Relaxed structures: Hf2Zr3Sb3

One point defect at a time was put into Hf2Zr3Sb3: Sb-on-Zr antisite; Sb vacancy; Zr-on-Hf antisite. The perfect cell has 32 atoms. Its lattice was held, and the atoms relaxed.

A neutral Sb-on-Zr antisite in Hf2Zr3Sb3 (P63/mcm), 32-atom cell, relaxed in r2SCAN:
32
Lattice="8.4548 0 0 -4.2274 7.3221 0 0 0 11.4694" pbc="T T T"
Hf 4.337 2.485 0.022
Hf 0.109 4.837 0.022
Sb 0.262 0 0.238
Sb 5.105 0 1.453
Sb 1.719 2.706 1.479
Sb -2.509 4.616 1.479
Zr 7.331 1.941 1.625
Zr 3.104 5.381 1.625
Hf 4.276 2.452 2.911
Hf 0.049 4.87 2.911
Sb 3.278 0 4.33
Zr 6.373 0 4.275
Zr 1.072 1.848 4.345
Zr -3.155 5.473 4.345
Sb -1.622 2.876 4.38
Sb 2.606 4.446 4.38
Hf 4.281 2.412 5.772
Hf 0.054 4.909 5.772
Zr 2.278 0 7.232
Sb 5.296 0 7.181
Zr -1.002 1.91 7.188
Sb 1.714 2.834 7.169
Sb -2.513 4.487 7.169
Zr 3.226 5.411 7.188
Hf 4.315 2.431 8.611
Hf 0.088 4.891 8.611
Sb 3.384 0 10.028
Zr 6.368 0 10.029
Zr 1.224 1.93 9.962
Zr -3.003 5.392 9.962
Sb -1.545 2.83 10.052
Sb 2.683 4.492 10.052

A neutral Sb-on-Zr antisite in Hf2Zr3Sb3 (P63/mcm), 32-atom cell, relaxed in PBEsol:
32
Lattice="8.3757 0 0 -4.1879 7.2536 0 0 0 11.3631" pbc="T T T"
Hf 4.293 2.468 0.025
Hf 0.105 4.786 0.025
Sb 0.283 0 0.256
Sb 5.051 0 1.436
Sb 1.696 2.664 1.466
Sb -2.492 4.589 1.466
Zr 7.248 1.929 1.596
Zr 3.06 5.325 1.596
Hf 4.237 2.437 2.88
Hf 0.049 4.816 2.88
Zr 6.304 0 4.233
Sb 3.259 0 4.276
Zr 1.064 1.823 4.322
Sb -1.605 2.849 4.335
Sb 2.583 4.405 4.335
Zr -3.124 5.43 4.322
Hf 4.243 2.393 5.716
Hf 0.055 4.86 5.716
Sb 5.226 0 7.113
Zr -0.981 1.868 7.12
Sb 1.707 2.823 7.102
Sb -2.481 4.43 7.102
Zr 3.207 5.385 7.12
Zr 2.238 0 7.164
Hf 4.276 2.409 8.535
Hf 0.089 4.844 8.535
Zr 6.319 0 9.934
Zr 1.21 1.908 9.859
Zr -2.978 5.345 9.859
Sb 3.357 0 9.95
Sb -1.53 2.804 9.966
Sb 2.658 4.449 9.966

A neutral Sb vacancy in Hf2Zr3Sb3 (P63/mcm), 32-atom cell, relaxed in r2SCAN:
{"group": "Amm2", "cell": {"a": 11.469, "b": 14.644, "c": 8.455}, "sites": [["Hf", "8f", 0.1245, 0.1673, 0.5011], ["Hf", "8f", 0.3754, 0.1697, 0.4985], ["Sb", "2a", 0, 0, 0.6172], ["Sb", "4c", 0.2538, 0, 0.3935], ["Sb", "4d", 0, 0.1941, 0.1958], ["Sb", "4e", 0.5, 0.1876, 0.1847], ["Sb", "8f", 0.2497, 0.1931, 0.8054], ["Zr", "2a", 0, 0, 0.2598], ["Zr", "2b", 0.5, 0, 0.304], ["Zr", "4c", 0.2635, 0, 0.739], ["Zr", "4d", 0, 0.1282, 0.8747], ["Zr", "4e", 0.5, 0.1135, 0.8528], ["Zr", "8f", 0.2461, 0.1257, 0.1267]]}

A neutral Sb vacancy in Hf2Zr3Sb3 (P63/mcm), 32-atom cell, relaxed in PBEsol:
{"group": "Amm2", "cell": {"a": 11.363, "b": 14.507, "c": 8.376}, "sites": [["Hf", "8f", 0.1246, 0.1673, 0.5011], ["Hf", "8f", 0.3758, 0.1688, 0.499], ["Sb", "2a", 0, 0, 0.6151], ["Sb", "4c", 0.2526, 0, 0.3937], ["Sb", "4d", 0, 0.1946, 0.196], ["Sb", "4e", 0.5, 0.1882, 0.1851], ["Sb", "8f", 0.2501, 0.1939, 0.8049], ["Zr", "2a", 0, 0, 0.2577], ["Zr", "2b", 0.5, 0, 0.303], ["Zr", "4c", 0.2615, 0, 0.7408], ["Zr", "4d", 0, 0.1271, 0.8753], ["Zr", "4e", 0.5, 0.1144, 0.8542], ["Zr", "8f", 0.2465, 0.1249, 0.1255]]}

A neutral Zr-on-Hf antisite in Hf2Zr3Sb3 (P63/mcm), 32-atom cell, relaxed in r2SCAN:
{"group": "P312", "cell": {"a": 8.455, "c": 11.469}, "sites": [["Hf", "1d", "1/3", "2/3", 0.5], ["Hf", "1e", "2/3", "1/3", 0], ["Hf", "1f", "2/3", "1/3", 0.5], ["Hf", "2h", "1/3", "2/3", 0.2504], ["Hf", "2i", "2/3", "1/3", 0.25], ["Sb", "6l", 0.3876, 0.0006, 0.8746], ["Sb", "6l", 0.3884, 0, 0.3747], ["Zr", "1c", "1/3", "2/3", 0], ["Zr", "6l", 0.0001, 0.2551, 0.1253], ["Zr", "6l", 0.2538, 0, 0.624]]}

A neutral Zr-on-Hf antisite in Hf2Zr3Sb3 (P63/mcm), 32-atom cell, relaxed in PBEsol:
{"group": "P312", "cell": {"a": 8.376, "c": 11.363}, "sites": [["Hf", "1d", "1/3", "2/3", 0.5], ["Hf", "1e", "2/3", "1/3", 0], ["Hf", "1f", "2/3", "1/3", 0.5], ["Hf", "2h", "1/3", "2/3", 0.2503], ["Hf", "2i", "2/3", "1/3", 0.25], ["Sb", "6l", 0.3885, 0.0004, 0.8747], ["Sb", "6l", 0.3891, 0, 0.3748], ["Zr", "1c", "1/3", "2/3", 0], ["Zr", "6l", 0, 0.2536, 0.1252], ["Zr", "6l", 0.2528, 0, 0.6242]]}
